Relaxed structures: MgCd5STe5

One point defect at a time was put into MgCd5STe5: Cd-on-Te antisite (site 1 of 5); Te vacancy (site 4 of 5). The perfect cell has 36 atoms. Its lattice was held, and the atoms relaxed.

A neutral Cd-on-Te antisite (site 1 of 5) in MgCd5STe5 (P3m1), 36-atom cell, spin-polarized, relaxed in r2SCAN:
{"group": "P31m", "cell": {"a": 7.86, "c": 22.301}, "sites": [["Cd", "1a", 0, 0, 0.0192], ["Cd", "1a", 0, 0, 0.3165], ["Cd", "1a", 0, 0, 0.6611], ["Cd", "1a", 0, 0, 0.8937], ["Cd", "2b", "1/3", "2/3", 0.0078], ["Cd", "2b", "1/3", "2/3", 0.3176], ["Cd", "2b", "1/3", "2/3", 0.663], ["Cd", "3c", 0, 0.3207, 0.8355], ["Cd", "3c", 0, 0.3342, 0.4902], ["Mg", "3c", 0, 0.3353, 0.1823], ["S", "1a", 0, 0, 0.2027], ["S", "2b", "1/3", "2/3", 0.2038], ["Te", "1a", 0, 0, 0.5343], ["Te", "2b", "1/3", "2/3", 0.5355], ["Te", "2b", "1/3", "2/3", 0.8803], ["Te", "3c", 0, 0.3318, 0.7078], ["Te", "3c", 0, 0.3328, 0.363], ["Te", "3c", 0, 0.3407, 0.0567]]}

A neutral Cd-on-Te antisite (site 1 of 5) in MgCd5STe5 (P3m1), 36-atom cell, spin-polarized, relaxed in PBEsol (doubtful):
{"group": "P31m", "cell": {"a": 7.794, "c": 22.041}, "sites": [["Cd", "1a", 0, 0, 0.0226], ["Cd", "1a", 0, 0, 0.3161], ["Cd", "1a", 0, 0, 0.6604], ["Cd", "1a", 0, 0, 0.8948], ["Cd", "2b", "1/3", "2/3", 0.0062], ["Cd", "2b", "1/3", "2/3", 0.317], ["Cd", "2b", "1/3", "2/3", 0.664], ["Cd", "3c", 0, 0.3201, 0.8364], ["Cd", "3c", 0, 0.3352, 0.4903], ["Mg", "3c", 0, 0.3349, 0.1833], ["S", "1a", 0, 0, 0.2016], ["S", "2b", "1/3", "2/3", 0.2028], ["Te", "1a", 0, 0, 0.5335], ["Te", "2b", "1/3", "2/3", 0.5359], ["Te", "2b", "1/3", "2/3", 0.8795], ["Te", "3c", 0, 0.3304, 0.7085], ["Te", "3c", 0, 0.333, 0.3624], ["Te", "3c", 0, 0.3422, 0.0558]]}

A neutral Te vacancy (site 4 of 5) in MgCd5STe5 (P3m1), 36-atom cell, relaxed in r2SCAN:
{"group": "P31m", "cell": {"a": 7.86, "c": 22.301}, "sites": [["Cd", "1a", 0, 0, 0.445], ["Cd", "1a", 0, 0, 0.8398], ["Cd", "2b", "1/3", "2/3", 0.493], ["Cd", "2b", "1/3", "2/3", 0.8308], ["Cd", "3c", 0, 0.6603, 0.0124], ["Cd", "3c", 0, 0.6765, 0.655], ["Cd", "3c", 0, 0.7156, 0.3306], ["Mg", "1a", 0, 0, 0.1823], ["Mg", "2b", "1/3", "2/3", 0.1941], ["S", "3c", 0, 0.6809, 0.2151], ["Te", "1a", 0, 0, 0.0554], ["Te", "1a", 0, 0, 0.7099], ["Te", "2b", "1/3", "2/3", 0.0643], ["Te", "2b", "1/3", "2/3", 0.3628], ["Te", "2b", "1/3", "2/3", 0.7009], ["Te", "3c", 0, 0.6611, 0.8825], ["Te", "3c", 0, 0.6927, 0.5251]]}

A neutral Te vacancy (site 4 of 5) in MgCd5STe5 (P3m1), 36-atom cell, relaxed in PBEsol:
{"group": "P31m", "cell": {"a": 7.794, "c": 22.041}, "sites": [["Cd", "1a", 0, 0, 0.4432], ["Cd", "1a", 0, 0, 0.8403], ["Cd", "2b", "1/3", "2/3", 0.4918], ["Cd", "2b", "1/3", "2/3", 0.8301], ["Cd", "3c", 0, 0.6589, 0.0127], ["Cd", "3c", 0, 0.6775, 0.6542], ["Cd", "3c", 0, 0.7219, 0.3321], ["Mg", "1a", 0, 0, 0.1826], ["Mg", "2b", "1/3", "2/3", 0.1975], ["S", "3c", 0, 0.6817, 0.2165], ["Te", "1a", 0, 0, 0.0544], ["Te", "1a", 0, 0, 0.7097], ["Te", "2b", "1/3", "2/3", 0.0652], ["Te", "2b", "1/3", "2/3", 0.3617], ["Te", "2b", "1/3", "2/3", 0.6997], ["Te", "3c", 0, 0.6603, 0.8823], ["Te", "3c", 0, 0.6944, 0.5237]]}
